Computed properties of Au6In (P4/mmm)

Au6In was built from Au6Ag (P4/mmm) by replacing Ag by In.

Method
We optimised the atoms and lattice with plane-wave r2SCAN, keeping the symmetry. For comparison we relaxed it with the hybrid HSE06 and PBEsol.

Computing times, on virtual CPUs of a shared AMD EPYC server
Method | k-points | One run
r2SCAN | 9×9×5 | 52 s on 1 CPU
PBEsol | 9×9×5 | 23 s on 1 CPU
r2SCAN+rVV10 | 9×9×5 | 24 s on 1 CPU
HISS+SOC | 7×7×4 | 79 s on 16 CPUs
HSE06 | 7×7×4 | 42 s on 4 CPUs
One run is the wall time to compute the 7-atom cell from scratch, at fixed geometry with those k-points, plus any analysis of its bands, orbitals and charges, which differs between methods.

The resistivity is only the part that phonons cause in a perfect, ordered crystal, by the Boltzmann equation with harmonic phonons and no thermal expansion. In tests, half of 74 compounds measured 1.1 to 2 times r2SCAN's value, or 1.2 to 2.1 times PBEsol's, in part from their defects. A quarter measured more, carbides often several times as much, and a few about a third less than was computed. Spin-orbit coupling is left out, and can matter with Au: in tests with Ta, W, Re, Ir and Pt, leaving it out put the resistivity 4 to 36% low. The mean over directions is the inverse of the mean conductivity, and is near a polycrystal's value. HSE06 tends to make a metal's bands too wide and its moments too large, so a GGA is often nearer to measurement.

Structure
data_Au6In
_symmetry_space_group_name_H-M 'P4/mmm'
_symmetry_Int_Tables_number 123
_cell_length_a 4.037
_cell_length_b 4.037
_cell_length_c 8.322
_cell_angle_alpha 90
_cell_angle_beta 90
_cell_angle_gamma 90
loop_
_atom_site_label
_atom_site_fract_x
_atom_site_fract_y
_atom_site_fract_z
In1 0 0 0
Au1 0 0 0.5
Au2 0.5 0.5 0
Au3 0 0.5 0.2653

Properties
Property | r2SCAN | HSE06 | PBEsol
Formation energy (eV/atom) | −0.013 | 0.004 | 0.012
Volume per atom (Å³) | 19.38 | 19.47 | 18.84
Resistivity from phonons at 300 K (mean over directions), in μΩ cm | 14.44 | n/a | 11.61
Bulk modulus (GPa) | n/a | 114 | 135

It has no band gap in r2SCAN. It has none in HISS+SOC or HSE06 either.

Stability
At 0 K, r2SCAN finds no imaginary vibration in a supercell of 126 atoms.